Relaxed structures: Sn3Ge7Si2

In Sn3Ge7Si2, every Si atom was replaced by C or Pb. Each began in the structure of Sn3Ge7Si2, and the atoms and the lattice relaxed within its symmetry.

Sn3Ge7Si2 (Cm), relaxed in optB88-vdW (VASP):
{"group": "Cm", "cell": {"a": 15.682, "b": 4.175, "c": 10.048, "beta": 105.88}, "sites": [["Ge", "2a", 0.0427, 0.5, 0.1447], ["Ge", "2a", 0.0856, 0, 0.5912], ["Ge", "2a", 0.0994, 0.5, 0.7376], ["Ge", "2a", 0.2012, 0, 0.4574], ["Ge", "2a", 0.2361, 0.5, 0.9349], ["Ge", "2a", 0.2512, 0, 0.0829], ["Ge", "2a", 0.4086, 0, 0.2445], ["Si", "2a", 0.133, 0, 0.2085], ["Si", "2a", 0.2885, 0.5, 0.5239], ["Sn", "2a", 0.3559, 0.5, 0.7925], ["Sn", "2a", 0.4226, 0.5, 0.4117], ["Sn", "2a", 0.4751, 0, 0.8702]]}

Sn3Ge7Si2 (Cm), relaxed in rev-vdW-DF2 (CP2K):
{"group": "Cm", "cell": {"a": 15.682, "b": 4.165, "c": 10.035, "beta": 105.91}, "sites": [["Ge", "2a", 0.043, 0.5, 0.1456], ["Ge", "2a", 0.086, 0, 0.5911], ["Ge", "2a", 0.0998, 0.5, 0.7375], ["Ge", "2a", 0.2011, 0, 0.4572], ["Ge", "2a", 0.2358, 0.5, 0.9351], ["Ge", "2a", 0.2509, 0, 0.0829], ["Ge", "2a", 0.4085, 0, 0.2437], ["Si", "2a", 0.1332, 0, 0.2088], ["Si", "2a", 0.2882, 0.5, 0.5236], ["Sn", "2a", 0.3555, 0.5, 0.7927], ["Sn", "2a", 0.4224, 0.5, 0.4114], ["Sn", "2a", 0.4756, 0, 0.8705]]}

Sn3Ge7C2 (Cm), unstable to distortion according to a learned potential, relaxed in r2SCAN (VASP):
{"group": "Cm", "cell": {"a": 15.78, "b": 3.315, "c": 9.636, "beta": 95.53}, "sites": [["C", "2a", 0.1789, 0, 0.2538], ["C", "2a", 0.2842, 0.5, 0.5098], ["Ge", "2a", 0.0727, 0.5, 0.7484], ["Ge", "2a", 0.0786, 0, 0.5639], ["Ge", "2a", 0.1142, 0.5, 0.1818], ["Ge", "2a", 0.1864, 0.5, 0.942], ["Ge", "2a", 0.2195, 0, 0.453], ["Ge", "2a", 0.2692, 0, 0.1208], ["Ge", "2a", 0.4409, 0, 0.1771], ["Sn", "2a", 0.3031, 0.5, 0.7426], ["Sn", "2a", 0.4151, 0.5, 0.4209], ["Sn", "2a", 0.4372, 0, 0.886]]}

Sn3Ge7C2 (Cm), unstable to distortion according to a learned potential, relaxed in PBEsol (GPAW):
{"group": "Cm", "cell": {"a": 15.677, "b": 3.283, "c": 9.642, "beta": 95.33}, "sites": [["C", "2a", 0.1798, 0, 0.2538], ["C", "2a", 0.2871, 0.5, 0.5103], ["Ge", "2a", 0.0705, 0.5, 0.7481], ["Ge", "2a", 0.0792, 0, 0.5607], ["Ge", "2a", 0.1142, 0.5, 0.1839], ["Ge", "2a", 0.1833, 0.5, 0.9437], ["Ge", "2a", 0.2215, 0, 0.4524], ["Ge", "2a", 0.2715, 0, 0.1199], ["Ge", "2a", 0.4427, 0, 0.1772], ["Sn", "2a", 0.2995, 0.5, 0.742], ["Sn", "2a", 0.4161, 0.5, 0.4205], ["Sn", "2a", 0.4346, 0, 0.8874]]}

Sn3Ge7C2 (Cm), unstable to distortion according to a learned potential, relaxed in optB88-vdW (VASP):
{"group": "Cm", "cell": {"a": 16.149, "b": 3.363, "c": 9.763, "beta": 95.61}, "sites": [["C", "2a", 0.1803, 0, 0.2549], ["C", "2a", 0.2838, 0.5, 0.5123], ["Ge", "2a", 0.0723, 0.5, 0.7459], ["Ge", "2a", 0.0765, 0, 0.5573], ["Ge", "2a", 0.1151, 0.5, 0.185], ["Ge", "2a", 0.1864, 0.5, 0.9414], ["Ge", "2a", 0.2198, 0, 0.455], ["Ge", "2a", 0.2706, 0, 0.1224], ["Ge", "2a", 0.4424, 0, 0.176], ["Sn", "2a", 0.3036, 0.5, 0.7445], ["Sn", "2a", 0.4116, 0.5, 0.4197], ["Sn", "2a", 0.4375, 0, 0.8856]]}

Sn3Ge7Pb2 (Cm), relaxed in PBEsol (GPAW):
{"group": "Cm", "cell": {"a": 16.056, "b": 4.297, "c": 10.286, "beta": 106.28}, "sites": [["Ge", "2a", 0.0292, 0.5, 0.13], ["Ge", "2a", 0.0811, 0, 0.6016], ["Ge", "2a", 0.0987, 0.5, 0.7423], ["Ge", "2a", 0.1914, 0, 0.4749], ["Ge", "2a", 0.2385, 0.5, 0.9327], ["Ge", "2a", 0.2583, 0, 0.0725], ["Ge", "2a", 0.4085, 0, 0.2375], ["Pb", "2a", 0.1315, 0, 0.2052], ["Pb", "2a", 0.2936, 0.5, 0.527], ["Sn", "2a", 0.3634, 0.5, 0.8109], ["Sn", "2a", 0.4307, 0.5, 0.3979], ["Sn", "2a", 0.4751, 0, 0.8677]]}

Sn3Ge7Pb2 (Cm), relaxed in optB88-vdW (VASP):
{"group": "Cm", "cell": {"a": 16.413, "b": 4.384, "c": 10.51, "beta": 106.4}, "sites": [["Ge", "2a", 0.0288, 0.5, 0.1295], ["Ge", "2a", 0.0805, 0, 0.6018], ["Ge", "2a", 0.0983, 0.5, 0.7433], ["Ge", "2a", 0.191, 0, 0.4762], ["Ge", "2a", 0.2393, 0.5, 0.9321], ["Ge", "2a", 0.2588, 0, 0.0724], ["Ge", "2a", 0.4088, 0, 0.2374], ["Pb", "2a", 0.1318, 0, 0.2055], ["Pb", "2a", 0.294, 0.5, 0.5266], ["Sn", "2a", 0.3637, 0.5, 0.8101], ["Sn", "2a", 0.4305, 0.5, 0.3975], ["Sn", "2a", 0.4745, 0, 0.8677]]}

Sn3Ge7Pb2 (Cm), relaxed in rev-vdW-DF2 (CP2K):
{"group": "Cm", "cell": {"a": 16.42, "b": 4.39, "c": 10.518, "beta": 106.36}, "sites": [["Ge", "2a", 0.0288, 0.5, 0.1293], ["Ge", "2a", 0.0811, 0, 0.6018], ["Ge", "2a", 0.0991, 0.5, 0.743], ["Ge", "2a", 0.1907, 0, 0.4757], ["Ge", "2a", 0.2392, 0.5, 0.9325], ["Ge", "2a", 0.2587, 0, 0.0722], ["Ge", "2a", 0.4087, 0, 0.2365], ["Pb", "2a", 0.1314, 0, 0.2053], ["Pb", "2a", 0.2932, 0.5, 0.5276], ["Sn", "2a", 0.364, 0.5, 0.8112], ["Sn", "2a", 0.4301, 0.5, 0.3973], ["Sn", "2a", 0.475, 0, 0.8677]]}
